Tetragonal Rb2K4Co2O5 from first principles

The starting structure is Materials Project mp-17522.

Method
VASP relaxed the atoms and the lattice in PBE+U, with PBE PAW potentials (O, K_sv, Co, Rb_sv), a 520 eV cutoff, Gaussian smearing of 0.05 eV, U = 3.32 eV on Co d and 4×4×2 k-points along the computed cell's own vectors. r2SCAN was run once at that geometry, with no U, from the same starting spins. The spins are collinear and spin–orbit coupling is left out, so no moment has an orbital part. An atom's moment is the part within a sphere round it, so the atoms' moments needn't add up to the cell's. In a test, such moments on V to Ni lay typically 0.2 to 0.4 μB from measured ordered moments. In a test, a search of spin orders like the one below ended with antiparallel spins for three in four known antiferromagnets, and with parallel ones for seven in eight ferromagnets.

Computing times, on virtual CPUs of a shared Intel Xeon server
Method | k-points | Work | Runs | Total CPU time
PBE+U (VASP) | 4×4×2 | 1 cell of 26 atoms, relaxed | 6 | 5.4 h
r2SCAN (VASP) | 4×4×2 | 1 cell of 26 atoms, fixed geometry | 1 | 2.5 h
A total includes any relaxation, mostly from another method's geometry, and further runs for band edges, spin states, other properties or references, whose cells and meshes can differ.

The PBE+U formation energy is against the pure elements, each relaxed by the same method but with no U on Co. It includes the fitted corrections of Wang et al. (2021) that the Materials Project uses: −0.687 eV for each O and −1.638 eV for each Co. In a test on known compounds, such values lay typically 0.05 eV per atom from measured enthalpies, and over 0.18 in one case of ten. It doesn't show whether the crystal is stable against other compounds.

Structure
The crystal is tetragonal (P42/mnm). Its 26-atom cell in POSCAR format:
Rb2K4Co2O5
1.0
6.7771 0 0
0 6.7771 0
0 0 11.8797
O K Co Rb
10 8 4 4
Direct
0 0 0.5
0.5 0.5 0
0.2815 0.2815 0.3599
0.7185 0.7185 0.3599
0.2815 0.2815 0.6401
0.7815 0.2185 0.8599
0.2185 0.7815 0.8599
0.2185 0.7815 0.1401
0.7185 0.7185 0.6401
0.7815 0.2185 0.1401
0 0.5 0.25
0 0.5 0.75
0.5 0.5 0.7788
0 0 0.2788
0 0 0.7212
0.5 0.5 0.2212
0.5 0 0.25
0.5 0 0.75
0.7033 0.2967 0
0.2033 0.2033 0.5
0.7967 0.7967 0.5
0.2967 0.7033 0
0.8137 0.8137 0
0.6863 0.3137 0.5
0.3137 0.6863 0.5
0.1863 0.1863 0

Spin moments in μB, in the same order of atoms:
PBE+U: 0.00 0.00 0.14 −0.14 0.14 0.14 −0.14 −0.14 −0.14 0.14 0.00 0.00 0.00 0.00 0.00 0.00 0.00 0.00 2.51 2.51 −2.51 −2.51 0.00 0.00 0.00 0.00
r2SCAN: 0.00 0.00 0.19 −0.19 0.19 0.19 −0.19 −0.19 −0.19 0.19 0.00 0.00 0.00 0.00 0.00 0.00 0.00 0.00 2.45 2.45 −2.45 −2.45 0.00 0.00 0.00 0.00

Results
Net spin moment of the 26-atom cell: PBE+U gives 0.00 μB, r2SCAN gives 0.00 μB
Formation energy: PBE+U gives −1.431 eV/atom
Volume: PBE+U gives 20.99 Å³ per atom

In PBE+U the state given has antiparallel spins that cancel, and a gap at the computed k-points. Its spins started with sizes of 4 μB on Co. The crystal was first relaxed from a start with parallel spins, and two other patterns of signs were then tried at that geometry. The lower lay 56 meV per atom of Co below the first state, so it was relaxed in its turn and is the one given. The first had parallel spins, with a net moment of 12.00 μB for this cell. An order that wasn't tried may lie lower. The relaxation kept the symmetry of the atoms and their starting spins. Any distortions of under 0.02 Å were then averaged out.

Experiment
The measured lattice constant a is 6.742 Å (Birx et al., 1990), while PBE+U gives 6.777 Å. The measured lattice constant c is 11.722 Å (Birx et al., 1990), while PBE+U gives 11.880 Å.